Relaxed structures: BeS

In BeS, one Be atom in 27 was replaced by Mn or Pd. All runs used one cell of 54 atoms, in which the atoms and the lattice relaxed.

Mn substituting for Be in BeS (F-43m), 1 in 27, spin-polarized, relaxed in r2SCAN:
{"group": "F-43m", "cell": {"a": 14.691}, "sites": [["Be", "16e", 0.1665, 0.1665, 0.3335], ["Be", "16e", 0.1666, 0.1666, 0.6666], ["Be", "24f", 0, 0, 0.3333], ["Be", "48h", 0.0002, 0.1683, 0.1683], ["Mn", "4a", 0, 0, 0], ["S", "4d", 0.25, 0.25, 0.75], ["S", "16e", 0.0833, 0.0833, 0.4167], ["S", "16e", 0.0909, 0.0909, 0.0909], ["S", "24g", 0.0834, 0.25, 0.25], ["S", "48h", 0.0833, 0.0833, 0.75]]}

Mn substituting for Be in BeS (F-43m), 1 in 27, spin-polarized, relaxed in PBEsol:
{"group": "F-43m", "cell": {"a": 14.588}, "sites": [["Be", "16e", 0.1666, 0.1666, 0.3334], ["Be", "16e", 0.1666, 0.1666, 0.6666], ["Be", "24f", 0, 0, 0.3334], ["Be", "48h", 0.0001, 0.1682, 0.8318], ["Mn", "4a", 0, 0, 0], ["S", "4d", 0.25, 0.25, 0.75], ["S", "16e", 0.0833, 0.0833, 0.4167], ["S", "16e", 0.0903, 0.0903, 0.0903], ["S", "24g", 0.0834, 0.25, 0.25], ["S", "48h", 0.0833, 0.0833, 0.75]]}

Mn substituting for Be in BeS (F-43m), 1 in 27, spin-polarized, relaxed in r2SCAN+rVV10:
{"group": "F-43m", "cell": {"a": 14.658}, "sites": [["Be", "16e", 0.1666, 0.1666, 0.3334], ["Be", "16e", 0.1666, 0.1666, 0.6666], ["Be", "24f", 0, 0, 0.3333], ["Be", "48h", 0.0001, 0.1683, 0.1683], ["Mn", "4a", 0, 0, 0], ["S", "4d", 0.25, 0.25, 0.75], ["S", "16e", 0.0833, 0.0833, 0.4167], ["S", "16e", 0.0909, 0.0909, 0.0909], ["S", "24g", 0.0834, 0.25, 0.25], ["S", "48h", 0.0833, 0.0833, 0.75]]}

Mn substituting for Be in BeS (F-43m), 1 in 27, spin-polarized, relaxed in HSE06:
{"group": "F-43m", "cell": {"a": 14.65}, "sites": [["Be", "16e", 0.1665, 0.1665, 0.3335], ["Be", "16e", 0.1666, 0.1666, 0.6666], ["Be", "24f", 0, 0, 0.3333], ["Be", "48h", 0.0002, 0.1685, 0.1685], ["Mn", "4a", 0, 0, 0], ["S", "4d", 0.25, 0.25, 0.75], ["S", "16e", 0.0833, 0.0833, 0.4167], ["S", "16e", 0.0915, 0.0915, 0.0915], ["S", "24g", 0.0834, 0.25, 0.25], ["S", "48h", 0.0833, 0.0833, 0.75]]}

Pd substituting for Be in BeS (F-43m), 1 in 27, spin-polarized, relaxed in r2SCAN:
{"group": "F-43m", "cell": {"a": 14.681}, "sites": [["Be", "16e", 0.1665, 0.1665, 0.3335], ["Be", "16e", 0.1666, 0.1666, 0.6666], ["Be", "24f", 0, 0, 0.3333], ["Be", "48h", 0.0001, 0.168, 0.832], ["Pd", "4a", 0, 0, 0], ["S", "4d", 0.25, 0.25, 0.75], ["S", "16e", 0.0833, 0.0833, 0.4167], ["S", "16e", 0.0917, 0.0917, 0.0917], ["S", "24g", 0.0836, 0.25, 0.25], ["S", "48h", 0.0833, 0.0833, 0.75]]}

Pd substituting for Be in BeS (F-43m), 1 in 27, spin-polarized, relaxed in PBEsol:
{"group": "F-43m", "cell": {"a": 14.581}, "sites": [["Be", "16e", 0.1665, 0.1665, 0.3335], ["Be", "16e", 0.1666, 0.1666, 0.6666], ["Be", "24f", 0, 0, 0.3333], ["Be", "48h", 0.0003, 0.1679, 0.8321], ["Pd", "4a", 0, 0, 0], ["S", "4d", 0.25, 0.25, 0.75], ["S", "16e", 0.0833, 0.0833, 0.4167], ["S", "16e", 0.0916, 0.0916, 0.0916], ["S", "24g", 0.0836, 0.25, 0.25], ["S", "48h", 0.0833, 0.0833, 0.75]]}

Pd substituting for Be in BeS (F-43m), 1 in 27, spin-polarized, relaxed in r2SCAN+rVV10:
{"group": "F-43m", "cell": {"a": 14.648}, "sites": [["Be", "16e", 0.1665, 0.1665, 0.3335], ["Be", "16e", 0.1666, 0.1666, 0.6666], ["Be", "24f", 0, 0, 0.3333], ["Be", "48h", 0.0001, 0.168, 0.832], ["Pd", "4a", 0, 0, 0], ["S", "4d", 0.25, 0.25, 0.75], ["S", "16e", 0.0833, 0.0833, 0.4167], ["S", "16e", 0.0917, 0.0917, 0.0917], ["S", "24g", 0.0836, 0.25, 0.25], ["S", "48h", 0.0833, 0.0833, 0.75]]}
